Relaxed structures from a DFT study of interstitial C in Al2O3 (R-3c)

They can include metastable forms and reference structures, such as a clean host or a free molecule. Learned potentials proposed many of the starting structures, and made any amorphous part.

A periodic cell (Al76CO114, charge -2), relaxed in r2SCAN:
191
Lattice="7.1392 9.6176 4.3319 11.8987 -1.3739 -4.3319 -4.7595 10.9915 -4.3319" pbc="T T T"
O 7.595 8.169 -7.77
O 8.04 11.056 -7.705
O 5.441 9.754 -7.595
Al 7.115 9.717 -6.768
Al 7.145 6.896 -6.262
O 9.178 8.472 -6.265
Al 4.717 10.998 -6.264
Al 9.586 11.08 -6.267
C 8.614 9.667 -5.507
O 8.794 4.137 -5.394
O 6.192 5.478 -5.42
O 10.986 5.482 -5.405
O 4 6.746 -5.404
O 6.335 8.295 -5.419
O 1.632 8.354 -5.41
O 3.809 9.613 -5.418
O 1.64 10.888 -5.413
O 6.315 10.933 -5.427
O 11.263 10.916 -5.428
O 4.008 12.487 -5.418
O 8.784 12.551 -5.431
O 6.212 13.739 -5.413
O 10.981 13.759 -5.408
O 8.781 15.03 -5.421
O 8.701 6.524 -5.283
O 11.345 8.341 -5.323
Al 7.135 4.118 -4.574
Al 11.904 4.129 -4.573
Al 4.744 8.236 -4.573
Al 9.563 8.193 -4.578
Al -0.042 8.269 -4.565
Al 7.135 12.334 -4.592
Al 2.374 12.369 -4.567
Al 11.92 12.381 -4.57
Al 9.51 16.493 -4.567
Al 7.194 9.53 -4.155
Al 11.879 1.402 -4.128
Al 4.758 5.489 -4.1
Al 2.37 9.618 -4.095
Al 11.917 9.619 -4.079
Al 4.765 13.738 -4.091
Al 9.508 13.74 -4.098
Al 11.894 17.854 -4.093
Al 9.498 5.454 -4.049
Al -2.471 9.702 -3.749
O -1.512 11.253 -3.371
O 10.224 1.281 -3.278
O 12.618 2.883 -3.265
O 5.669 4.111 -3.254
O 3.104 5.384 -3.255
O 3.3 8.245 -3.252
O 5.503 9.486 -3.258
O 3.123 11.102 -3.259
O 7.858 11.099 -3.267
O 0.955 12.386 -3.252
O 10.44 12.357 -3.259
O 7.861 13.631 -3.251
O -1.646 13.701 -3.257
O 12.752 16.442 -3.278
O 8.034 0.003 -3.246
O 7.854 2.841 -3.238
O 10.439 4.111 -3.234
O 7.852 5.332 -3.195
O 12.629 5.393 -3.248
O 0.737 6.983 -3.243
O 5.477 6.957 -3.229
O 10.261 6.951 -3.233
O -1.449 8.21 -3.232
O 8.06 8.181 -3.181
O 12.853 8.248 -3.218
O 0.735 9.511 -3.241
O 10.306 9.478 -3.179
O 12.64 11.106 -3.238
O 5.678 12.37 -3.245
O 3.122 13.635 -3.243
O 12.628 13.621 -3.249
O 5.486 15.222 -3.241
O 10.224 15.218 -3.246
O 15.005 15.234 -3.237
O 8.049 16.49 -3.242
O 10.234 17.748 -3.248
Al 4.749 2.749 -2.416
Al 9.509 2.739 -2.401
Al 14.264 2.787 -2.41
Al -2.396 6.844 -2.353
Al 7.131 6.841 -2.384
Al 2.385 6.873 -2.41
Al 11.904 6.874 -2.395
Al 0.03 11.012 -2.391
Al 4.779 10.975 -2.427
Al 9.512 10.966 -2.438
Al 14.281 10.988 -2.404
Al 2.378 15.114 -2.401
Al 7.133 15.11 -2.402
Al 11.884 15.107 -2.406
Al 9.5 19.232 -2.402
Al 4.741 0.003 -1.915
Al 2.385 4.135 -1.943
Al 7.136 4.11 -1.916
Al 11.888 4.124 -1.921
Al 0.015 8.243 -1.911
Al 4.773 8.241 -1.933
Al 9.511 8.23 -1.922
Al 14.272 8.246 -1.922
Al 16.659 12.337 -1.932
Al 2.405 12.378 -1.926
Al 7.141 12.359 -1.944
Al 11.892 12.354 -1.926
Al -0.006 16.496 -1.926
Al 4.752 16.501 -1.906
Al 9.504 16.489 -1.921
O 4.031 1.531 -1.12
O 1.461 2.775 -1.129
O 6.216 2.753 -1.078
O -0.724 4.016 -1.094
O 4.033 4.03 -1.095
O 8.791 4.005 -1.07
O 1.655 5.612 -1.087
O 6.408 5.597 -1.069
O 11.166 5.601 -1.071
O 15.903 5.608 -1.095
O 3.843 6.871 -1.087
O 8.599 6.853 -1.053
O 13.351 6.871 -1.075
O 1.676 8.126 -1.083
O 6.405 8.12 -1.063
O 11.165 8.117 -1.063
O 15.906 8.135 -1.084
O 4.039 9.727 -1.092
O 8.786 9.724 -1.081
O 13.539 9.729 -1.079
O 1.521 11.014 -1.079
O 6.223 10.986 -1.092
O 10.974 10.991 -1.075
O 15.725 10.973 -1.092
O 8.786 12.249 -1.097
O 13.543 12.249 -1.079
O 4.049 12.257 -1.088
O 6.411 13.848 -1.085
O 11.154 13.839 -1.093
O 1.672 13.865 -1.079
O 3.842 15.116 -1.075
O 8.588 15.112 -1.085
O 1.644 16.373 -1.09
O 6.407 16.372 -1.075
O 4.011 17.954 -1.081
O 6.233 19.24 -1.091
Al 2.37 1.395 -0.27
Al 9.508 13.732 -0.253
Al 2.351 17.874 -0.284
Al 4.76 5.501 -0.24
Al 9.517 5.492 -0.217
Al 2.39 9.624 -0.242
Al 7.141 9.611 -0.238
Al 11.886 9.612 -0.231
Al 16.648 9.613 -0.246
Al 4.764 13.743 -0.242
Al 4.758 2.754 0.236
Al 2.381 6.88 0.233
Al 4.765 10.994 0.225
Al 9.518 10.981 0.23
Al 14.265 10.989 0.24
Al 2.389 15.127 0.249
Al 7.133 15.129 0.242
Al 7.147 6.873 0.258
Al 11.881 6.873 0.255
O 5.486 4.236 1.083
O 3.299 5.513 1.078
O 8.054 5.486 1.09
O 5.483 6.754 1.079
O 10.242 6.755 1.105
O 3.114 8.358 1.075
O 7.87 8.357 1.099
O 12.625 8.356 1.08
O 5.675 9.624 1.064
O 10.432 9.616 1.094
O 3.122 10.883 1.083
O 7.866 10.884 1.069
O 12.621 10.88 1.08
O 5.493 12.478 1.073
O 10.24 12.483 1.064
O 3.301 13.733 1.077
O 8.055 13.749 1.065
O 5.485 14.996 1.089
Al 4.752 8.251 1.914
Al 7.149 12.365 1.907
Al 9.518 8.241 2.034
Al 7.136 9.616 2.409
O 6.157 8.24 3.184
O 6.384 11.113 3.211
O 8.777 9.52 3.255

A periodic cell (Al76CO114, charge -1, atomic moments summing to 0.7 μB), relaxed in r2SCAN:
191
Lattice="7.1392 9.6176 4.3319 11.8987 -1.3739 -4.3319 -4.7595 10.9915 -4.3319" pbc="T T T"
O 7.702 8.134 -7.705
O 8.048 11.033 -7.685
O 5.452 9.739 -7.599
Al 7.095 9.689 -6.786
Al 7.13 6.862 -6.263
Al 4.73 10.997 -6.263
Al 9.567 11.14 -6.328
O 9.174 8.656 -6.132
O 8.79 4.149 -5.397
O 6.2 5.476 -5.419
O 10.984 5.473 -5.407
O 4.019 6.754 -5.41
O 6.395 8.332 -5.428
O 1.639 8.355 -5.406
O 3.827 9.613 -5.418
C 8.637 9.742 -5.433
O 1.645 10.884 -5.412
O 6.356 10.91 -5.434
O 11.219 10.899 -5.438
O 4.018 12.48 -5.415
O 8.783 12.566 -5.438
O 6.214 13.735 -5.412
O 10.983 13.758 -5.412
O 8.786 15.038 -5.421
O 8.724 6.558 -5.316
O 11.319 8.311 -5.321
Al 7.129 4.106 -4.574
Al 11.91 4.121 -4.574
Al 4.764 8.242 -4.578
Al -0.025 8.261 -4.559
Al 7.141 12.347 -4.587
Al 2.376 12.368 -4.567
Al 11.907 12.37 -4.576
Al 9.514 16.496 -4.564
Al 9.56 8.099 -4.508
Al 11.883 1.396 -4.124
Al 9.501 5.423 -4.066
Al 4.759 5.49 -4.1
Al 2.377 9.617 -4.091
Al 7.185 9.562 -4.085
Al 11.908 9.605 -4.086
Al 4.767 13.737 -4.089
Al 9.512 13.745 -4.098
Al 11.89 17.85 -4.097
Al -2.414 9.692 -3.899
O -1.531 11.245 -3.378
O 10.232 1.268 -3.27
O 12.624 2.876 -3.265
O 5.672 4.111 -3.256
O 3.108 5.387 -3.258
O 3.307 8.245 -3.253
O 5.506 9.492 -3.253
O 3.121 11.102 -3.255
O 0.946 12.383 -3.251
O 10.436 12.355 -3.263
O 12.624 13.618 -3.251
O -1.648 13.715 -3.274
O 12.78 16.458 -3.262
O 8.044 -0.002 -3.248
O 7.858 2.838 -3.24
O 10.444 4.099 -3.237
O 7.857 5.334 -3.213
O 12.63 5.388 -3.249
O 10.257 6.921 -3.218
O 0.731 6.985 -3.244
O 5.489 6.966 -3.244
O -1.466 8.243 -3.212
O 8.069 8.172 -3.194
O 12.845 8.243 -3.223
O 0.734 9.509 -3.242
O 10.272 9.466 -3.213
O 7.857 11.111 -3.244
O 12.628 11.098 -3.248
O 5.681 12.366 -3.248
O 3.121 13.632 -3.245
O 7.865 13.634 -3.249
O 5.487 15.222 -3.24
O 10.233 15.221 -3.246
O 15.005 15.218 -3.24
O 8.054 16.49 -3.238
O 10.24 17.75 -3.246
Al 4.755 2.746 -2.419
Al 9.512 2.734 -2.399
Al 14.269 2.811 -2.411
Al -2.391 6.845 -2.37
Al 7.133 6.831 -2.385
Al 2.389 6.872 -2.412
Al 11.912 6.866 -2.391
Al 0.02 11.008 -2.399
Al 4.773 10.982 -2.416
Al 9.514 10.972 -2.43
Al 14.275 10.985 -2.408
Al 2.38 15.111 -2.402
Al 7.136 15.113 -2.401
Al 11.885 15.103 -2.409
Al 9.507 19.232 -2.401
Al 4.748 0.002 -1.916
Al 2.388 4.134 -1.943
Al 7.14 4.108 -1.919
Al 11.89 4.12 -1.921
Al 0.017 8.235 -1.907
Al 4.77 8.241 -1.93
Al 9.51 8.228 -1.895
Al 14.274 8.243 -1.924
Al 16.657 12.336 -1.933
Al 2.396 12.373 -1.926
Al 7.142 12.365 -1.933
Al 11.892 12.355 -1.931
Al 0.005 16.496 -1.926
Al 4.759 16.496 -1.907
Al 9.511 16.491 -1.92
O 4.034 1.525 -1.121
O 1.459 2.769 -1.122
O 6.22 2.752 -1.082
O -0.725 4.012 -1.095
O 4.037 4.028 -1.097
O 8.792 4.003 -1.072
O 1.659 5.61 -1.089
O 6.412 5.598 -1.072
O 11.172 5.599 -1.07
O 15.916 5.608 -1.087
O 8.598 6.85 -1.053
O 3.848 6.869 -1.089
O 13.354 6.871 -1.072
O 1.678 8.123 -1.085
O 6.41 8.118 -1.072
O 11.166 8.12 -1.066
O 15.914 8.13 -1.086
O 4.038 9.727 -1.09
O 8.786 9.724 -1.08
O 13.542 9.724 -1.08
O 1.498 11.007 -1.08
O 6.222 10.988 -1.087
O 10.969 10.984 -1.086
O 15.726 10.973 -1.091
O 8.79 12.248 -1.089
O 13.54 12.244 -1.085
O 4.044 12.256 -1.087
O 11.157 13.841 -1.093
O 1.662 13.857 -1.082
O 6.411 13.85 -1.083
O 3.84 15.114 -1.077
O 8.592 15.116 -1.083
O 1.651 16.373 -1.085
O 6.409 16.377 -1.067
O 4.026 17.963 -1.075
O 6.211 19.246 -1.064
Al 2.378 1.396 -0.293
Al 16.649 9.612 -0.25
Al 9.511 13.735 -0.251
Al 2.369 17.867 -0.269
Al 4.762 5.501 -0.241
Al 9.522 5.486 -0.221
Al 2.389 9.62 -0.241
Al 7.137 9.61 -0.24
Al 11.891 9.614 -0.233
Al 4.762 13.741 -0.241
Al 4.768 2.759 0.23
Al 2.383 6.88 0.233
Al 4.762 10.991 0.23
Al 9.519 10.985 0.235
Al 14.269 10.983 0.237
Al 2.383 15.114 0.246
Al 7.134 15.122 0.243
Al 7.148 6.869 0.258
Al 11.888 6.869 0.256
O 5.49 4.239 1.082
O 3.307 5.52 1.078
O 8.062 5.487 1.093
O 5.491 6.758 1.082
O 10.246 6.756 1.102
O 3.116 8.356 1.079
O 7.87 8.357 1.094
O 12.621 8.355 1.09
O 5.68 9.62 1.071
O 10.433 9.612 1.093
O 3.116 10.881 1.081
O 7.867 10.878 1.074
O 12.623 10.876 1.076
O 5.491 12.475 1.074
O 10.245 12.482 1.066
O 3.299 13.729 1.077
O 8.058 13.747 1.07
O 5.485 14.997 1.089
Al 4.758 8.248 1.919
Al 7.146 12.366 1.906
Al 9.514 8.236 1.99
Al 7.133 9.616 2.407
O 6.183 8.241 3.216
O 6.393 11.109 3.221
O 8.78 9.511 3.252

A periodic cell (Al76CO114, charge +1, atomic moments summing to 0.6 μB), relaxed in r2SCAN:
191
Lattice="7.1392 9.6176 4.3319 11.8987 -1.3739 -4.3319 -4.7595 10.9915 -4.3319" pbc="T T T"
O 7.862 8.136 -7.603
O 5.486 9.703 -7.576
O 8.074 10.979 -7.587
Al 7.147 9.614 -6.744
Al 7.113 6.884 -6.281
Al 9.532 10.994 -6.268
Al 4.775 10.93 -6.248
O 8.773 6.859 -5.459
O 8.798 4.281 -5.38
O 6.201 5.5 -5.438
O 10.956 5.521 -5.39
O 4.025 6.76 -5.417
O 1.642 8.348 -5.427
O 6.403 8.354 -5.415
O 11.182 8.394 -5.44
O 3.832 9.594 -5.41
O 8.588 9.651 -5.427
O 1.654 10.874 -5.403
O 6.412 10.86 -5.401
O 11.183 10.897 -5.422
O 4.032 12.409 -5.385
O 8.813 12.47 -5.4
O 11.004 13.739 -5.415
O 8.838 14.981 -5.394
O 6.235 13.665 -5.346
Al 7.125 4.137 -4.578
Al 11.935 4.139 -4.629
Al 0.001 8.242 -4.571
Al 4.754 8.231 -4.562
Al 9.54 8.365 -4.593
Al 2.375 12.353 -4.553
Al 11.915 12.37 -4.566
Al 9.52 16.483 -4.568
Al 7.162 12.319 -4.532
Al 11.919 1.348 -4.094
Al 4.755 5.493 -4.092
Al 9.351 5.765 -4.144
Al -2.378 9.618 -4.101
Al 2.377 9.616 -4.079
Al 7.117 9.614 -4.085
Al 11.911 9.649 -4.097
Al 9.532 13.73 -4.075
Al 11.892 17.852 -4.095
Al 4.77 13.704 -4.041
O 12.755 2.78 -3.256
O 5.662 4.104 -3.253
O 12.63 5.336 -3.273
O 3.105 5.381 -3.255
O 7.712 5.452 -3.313
O 10.273 7.215 -3.323
O -1.457 8.246 -3.255
O 12.831 8.259 -3.256
O 0.728 9.504 -3.253
O 10.254 9.6 -3.258
O -1.644 11.095 -3.259
O -1.612 13.597 -3.255
O 5.492 15.227 -3.268
O 8.013 16.486 -3.303
O 12.814 16.485 -3.259
O 10.224 17.75 -3.259
O 8.065 -0.001 -3.241
O 10.262 1.207 -3.23
O 7.884 2.867 -3.236
O 0.722 6.979 -3.245
O 5.454 6.99 -3.243
O 3.285 8.244 -3.243
O 8.045 8.27 -3.244
O 5.474 9.503 -3.24
O 3.109 11.092 -3.232
O 7.862 11.098 -3.235
O 12.644 11.115 -3.243
O 5.682 12.346 -3.21
O 0.932 12.362 -3.249
O 10.455 12.383 -3.238
O 3.116 13.609 -3.225
O 7.877 13.622 -3.234
O 12.633 13.634 -3.248
O 10.238 15.234 -3.244
O 15.014 15.233 -3.25
O 10.633 3.764 -3.14
C 10.136 4.964 -2.657
Al 11.904 6.885 -2.496
Al 4.754 2.74 -2.41
Al 14.385 2.701 -2.415
Al -2.373 6.875 -2.417
Al 2.377 6.866 -2.412
Al 7.097 6.899 -2.401
Al 0.008 10.998 -2.413
Al 4.755 10.98 -2.384
Al 9.518 11.025 -2.399
Al 14.29 10.995 -2.401
Al 2.379 15.1 -2.395
Al 7.139 15.106 -2.405
Al 11.896 15.113 -2.407
Al 9.536 19.242 -2.384
Al 9.46 2.587 -2.325
Al 4.767 0.007 -1.919
Al 12.063 3.864 -1.922
Al 2.388 4.109 -1.935
Al 7.114 4.124 -1.936
Al 4.741 8.245 -1.92
Al 14.269 8.24 -1.926
Al -0.002 8.259 -1.924
Al 9.513 8.275 -1.94
Al 2.389 12.362 -1.911
Al 7.13 12.362 -1.902
Al 11.907 12.373 -1.922
Al 16.66 12.385 -1.9
Al 0.021 16.497 -1.924
Al 4.765 16.475 -1.914
Al 9.524 16.487 -1.919
O 10.923 5.368 -1.482
O 4.034 1.478 -1.09
O 1.464 2.733 -1.096
O 6.218 2.735 -1.083
O -0.717 4.016 -1.064
O 4.033 4.004 -1.081
O 1.666 5.602 -1.101
O 6.404 5.608 -1.074
O 15.922 5.606 -1.083
O 13.278 6.819 -1.095
O 3.834 6.867 -1.076
O 8.596 6.855 -1.107
O 1.645 8.131 -1.076
O 6.401 8.133 -1.078
O 11.172 8.077 -1.072
O 15.912 8.125 -1.074
O 4.029 9.724 -1.069
O 8.794 9.735 -1.076
O 13.546 9.721 -1.08
O 1.467 10.997 -1.078
O 6.217 10.986 -1.064
O 10.98 11 -1.079
O 15.743 10.999 -1.065
O 4.032 12.25 -1.061
O 8.788 12.257 -1.078
O 13.558 12.255 -1.076
O 1.663 13.852 -1.073
O 6.405 13.856 -1.077
O 11.166 13.852 -1.085
O 3.847 15.109 -1.078
O 8.592 15.12 -1.091
O 1.663 16.377 -1.083
O 6.411 16.377 -1.09
O 4.041 17.968 -1.103
O 6.223 19.222 -1.106
O 8.731 3.927 -1.024
Al 2.389 1.362 -0.251
Al 2.385 17.866 -0.253
Al 4.76 5.488 -0.239
Al 9.427 5.456 -0.216
Al 2.382 9.621 -0.241
Al 7.14 9.617 -0.236
Al 11.896 9.64 -0.249
Al 16.658 9.608 -0.235
Al 4.76 13.734 -0.222
Al 9.518 13.742 -0.242
Al 4.782 2.74 0.23
Al 2.395 6.863 0.236
Al 7.123 6.875 0.239
Al 9.517 10.99 0.245
Al 14.281 10.995 0.246
Al 2.385 15.118 0.249
Al 7.14 15.113 0.242
Al 11.947 6.973 0.316
Al 4.763 10.994 0.258
O 10.269 6.729 1.022
O 5.499 4.228 1.083
O 3.322 5.492 1.084
O 8.056 5.496 1.089
O 5.488 6.761 1.088
O 3.095 8.349 1.098
O 7.873 8.346 1.074
O 12.657 8.395 1.099
O 5.681 9.615 1.091
O 10.451 9.605 1.069
O 3.114 10.879 1.096
O 7.868 10.873 1.084
O 12.631 10.883 1.082
O 5.491 12.482 1.1
O 10.244 12.472 1.083
O 8.059 13.739 1.082
O 3.31 13.754 1.104
O 5.495 15.006 1.099
Al 4.757 8.246 1.927
Al 9.522 8.237 1.911
Al 7.144 12.36 1.924
Al 7.14 9.614 2.406
O 6.213 8.242 3.243
O 8.797 9.498 3.236
O 6.411 11.099 3.253

A periodic cell (Al76CO114, charge +3, atomic moments summing to 0.7 μB), relaxed in r2SCAN:
191
Lattice="7.1392 9.6176 4.3319 11.8987 -1.3739 -4.3319 -4.7595 10.9915 -4.3319" pbc="T T T"
O 7.852 8.132 -7.579
O 5.473 9.731 -7.583
O 8.066 10.98 -7.58
Al 7.125 9.616 -6.743
Al 7.11 6.872 -6.267
Al 4.771 11.008 -6.255
Al 9.51 10.986 -6.259
O 8.813 4.244 -5.411
O 6.212 5.491 -5.418
O 8.777 6.741 -5.447
O 4.032 6.758 -5.406
O 1.645 8.352 -5.428
O 6.406 8.358 -5.413
O 3.841 9.616 -5.41
O 8.593 9.616 -5.419
O 1.665 10.885 -5.397
O 6.412 10.886 -5.415
O 11.165 10.853 -5.411
O 4.046 12.496 -5.414
O 8.79 12.478 -5.415
O 10.967 13.739 -5.411
O 6.235 13.778 -5.415
O 8.779 15.022 -5.419
O 11.071 5.585 -5.317
O 11.198 8.226 -5.317
Al 7.121 4.117 -4.576
Al 11.938 4.059 -4.599
Al -0.001 8.243 -4.617
Al 4.764 8.24 -4.567
Al 9.443 8.239 -4.599
Al 2.395 12.383 -4.574
Al 7.138 12.372 -4.572
Al 11.902 12.382 -4.576
Al 9.541 16.422 -4.523
Al 11.897 1.349 -4.091
Al 4.762 5.486 -4.095
Al 9.449 5.452 -4.089
Al -2.403 9.62 -4.082
Al 2.391 9.634 -4.083
Al 7.117 9.628 -4.091
Al 11.894 9.698 -4.089
Al 4.769 13.749 -4.092
Al 9.521 13.707 -4.081
Al 11.882 17.865 -4.092
Al 11.897 6.869 -3.906
O 12.641 2.848 -3.26
O 7.886 2.876 -3.251
O 5.683 4.119 -3.252
O 12.67 5.347 -3.312
O 3.118 5.362 -3.26
O 0.741 6.983 -3.264
O 10.192 6.96 -3.312
O -1.464 8.23 -3.264
O 8.043 8.235 -3.26
O 12.828 8.3 -3.312
O 0.718 9.516 -3.264
O 10.445 12.339 -3.251
O 0.933 12.386 -3.26
O 5.688 12.375 -3.251
O 3.12 13.644 -3.25
O 12.622 13.625 -3.252
O 14.981 15.225 -3.26
O 5.5 15.259 -3.267
O 12.798 16.49 -3.25
O 10.21 17.742 -3.267
O 8.065 0.012 -3.243
O 10.254 1.27 -3.248
O 10.463 4.148 -3.235
O 7.843 5.388 -3.247
O 5.467 6.982 -3.243
O 3.266 8.245 -3.224
O 5.474 9.505 -3.249
O 10.258 9.471 -3.236
O -1.638 11.072 -3.224
O 3.114 11.115 -3.247
O 7.869 11.091 -3.247
O 12.642 11.121 -3.247
O -1.644 13.61 -3.244
O 7.874 13.616 -3.243
O 10.241 15.206 -3.237
O 8.073 16.439 -3.194
Al 14.291 2.725 -2.404
Al 4.766 2.757 -2.406
Al 9.533 2.754 -2.403
Al 2.398 6.82 -2.431
Al -2.434 6.876 -2.431
Al 7.111 6.867 -2.404
Al 0.031 11.033 -2.431
Al 4.763 11.002 -2.411
Al 9.516 10.973 -2.403
Al 14.289 11.015 -2.404
Al 2.366 15.114 -2.406
Al 7.128 15.056 -2.375
Al 11.902 15.101 -2.406
Al 9.571 19.254 -2.375
Al -0.002 8.243 -2.106
Al 11.933 4.109 -1.978
Al 9.49 8.217 -1.978
Al 14.269 8.28 -1.978
Al 4.771 0.029 -1.881
Al 2.389 4.096 -1.936
Al 7.141 4.124 -1.926
Al 4.757 8.252 -1.927
Al 7.145 12.345 -1.923
Al 2.394 12.387 -1.936
Al 11.897 12.36 -1.926
Al 16.664 12.361 -1.927
Al -0.006 16.489 -1.926
Al 4.725 16.483 -1.88
Al 9.537 16.46 -1.88
C 11.898 6.869 -1.473
O 4.027 1.487 -1.075
O 1.454 2.743 -1.081
O 6.224 2.754 -1.087
O -0.729 4.008 -1.087
O 4.034 4.008 -1.086
O 8.809 4.039 -1.087
O 1.67 5.605 -1.115
O 6.413 5.613 -1.079
O 15.891 5.61 -1.087
O 3.814 6.884 -1.079
O 8.618 6.867 -1.088
O 6.41 8.129 -1.083
O 15.884 8.129 -1.083
O 4.029 9.73 -1.087
O 8.812 9.691 -1.083
O 13.535 9.71 -1.088
O 1.447 11.009 -1.115
O 6.219 10.984 -1.083
O 10.99 10.958 -1.087
O 15.732 10.991 -1.083
O 8.797 12.229 -1.082
O 13.552 12.247 -1.079
O 4.033 12.254 -1.081
O 6.405 13.846 -1.078
O 11.17 13.84 -1.087
O 1.648 13.855 -1.086
O 3.835 15.11 -1.075
O 8.593 15.096 -1.065
O 1.64 16.379 -1.087
O 6.409 16.381 -1.096
O 4.016 17.983 -1.065
O 6.22 19.232 -1.097
O 11.266 5.711 -1.03
O 13.217 6.901 -1.031
O 11.21 7.995 -1.03
O 1.523 8.17 -0.985
Al 2.411 9.684 -0.267
Al 2.378 1.379 -0.236
Al 4.769 5.482 -0.244
Al 9.449 5.506 -0.19
Al 7.143 9.613 -0.241
Al 16.65 9.614 -0.241
Al 11.941 9.67 -0.191
Al 4.753 13.735 -0.236
Al 9.525 13.715 -0.242
Al 2.354 17.866 -0.242
Al 4.763 2.755 0.238
Al 2.449 6.831 0.243
Al 4.778 11.002 0.24
Al 9.521 10.976 0.24
Al 2.368 15.114 0.237
Al 7.146 15.093 0.249
Al 7.108 6.882 0.251
Al 14.303 11.01 0.251
Al 11.897 6.869 0.749
O 5.487 4.237 1.08
O 3.308 5.472 1.085
O 8.046 5.509 1.095
O 5.462 6.766 1.081
O 10.198 6.769 1.138
O 3.071 8.361 1.096
O 7.853 8.353 1.089
O 12.661 8.39 1.137
O 5.668 9.62 1.084
O 10.463 9.588 1.065
O 3.108 10.897 1.072
O 7.871 10.866 1.081
O 12.645 10.884 1.095
O 5.492 12.487 1.083
O 10.254 12.456 1.082
O 8.066 13.726 1.085
O 3.311 13.755 1.089
O 5.505 15.029 1.108
Al 4.743 8.253 1.929
Al 7.144 12.354 1.921
Al 9.473 8.28 1.957
Al 7.116 9.62 2.409
O 6.19 8.247 3.249
O 6.401 11.102 3.249
O 8.786 9.511 3.254

A periodic cell (Al32CO48, charge +1, atomic moments summing to 0.7 μB), relaxed in r2SCAN:
81
Lattice="-4.7595 -8.2436 0 -9.5189 0 0 -4.7595 -2.7479 -8.6638" pbc="T T T"
Al -14.259 -8.274 -8.432
Al -9.504 -8.228 -8.442
Al -11.881 -4.128 -8.406
Al -7.111 -4.128 -8.396
O -13.348 -9.632 -7.582
O -8.585 -9.599 -7.626
O -15.93 -8.368 -7.624
O -11.142 -8.372 -7.613
O -13.467 -6.817 -7.615
O -8.759 -6.756 -7.609
O -10.925 -5.507 -7.618
O -6.17 -5.516 -7.558
O -8.758 -4.236 -7.583
O -11.165 -2.637 -7.587
O -6.39 -2.634 -7.571
O -13.537 -4.259 -7.549
Al -11.78 -6.905 -6.763
Al -7.124 -6.888 -6.752
Al -4.719 -2.719 -6.794
Al -9.517 -2.752 -6.743
Al -16.657 -9.609 -6.275
Al -11.907 -9.617 -6.258
Al -14.123 -5.773 -6.3
Al -9.478 -5.491 -6.279
O -15.213 -7.042 -5.489
O -12.415 -5.697 -5.494
O -15.036 -9.757 -5.405
O -10.246 -9.601 -5.434
O -12.613 -8.151 -5.415
O -7.867 -8.134 -5.426
O -10.366 -6.866 -5.439
O -7.836 -5.599 -5.413
O -10.235 -4.015 -5.431
O -12.861 -2.723 -5.446
O -8.102 -2.723 -5.402
O -5.701 -3.673 -5.312
C -4.916 -4.701 -4.816
Al -11.892 -4.126 -4.67
Al -14.269 -8.289 -4.573
Al -9.491 -8.162 -4.583
Al -7.303 -4.094 -4.495
Al -11.892 -6.879 -4.106
Al -7.124 -6.884 -4.11
Al -9.586 -2.733 -4.094
Al -4.901 -2.489 -4.091
O -4.168 -4.214 -3.651
O -13.572 -6.975 -3.28
O -8.788 -6.969 -3.258
O -11.272 -2.897 -3.259
O -6.23 -8.256 -3.238
O -10.981 -8.226 -3.24
O -6.512 -5.389 -3.192
O -11.224 -5.349 -3.241
O -8.667 -4.094 -3.228
O -6.472 -2.813 -3.187
O -8.828 -1.27 -3.234
O -4.032 -1.216 -3.227
Al -4.834 -5.555 -2.392
Al -9.518 -5.512 -2.414
Al -2.395 -1.371 -2.39
Al -7.172 -1.338 -2.378
Al -14.296 -8.259 -1.932
Al -9.524 -8.231 -1.915
Al -11.784 -4.131 -1.851
Al -7.158 -4.103 -1.877
O -12.83 -5.469 -1.157
O -12.644 -8.352 -1.084
O -7.867 -8.371 -1.071
O -5.487 -6.774 -1.09
O -10.253 -6.748 -1.099
O -8.065 -5.511 -1.083
O -10.199 -4.232 -1.059
O -5.474 -4.233 -1.117
O -3.121 -2.674 -1.129
O -7.873 -2.621 -1.053
O -10.451 -1.393 -1.075
O -5.68 -1.356 -1.079
Al -11.9 -6.868 -0.264
Al -4.752 -2.74 -0.258
Al -7.135 -6.88 -0.245
Al -9.501 -2.732 -0.222
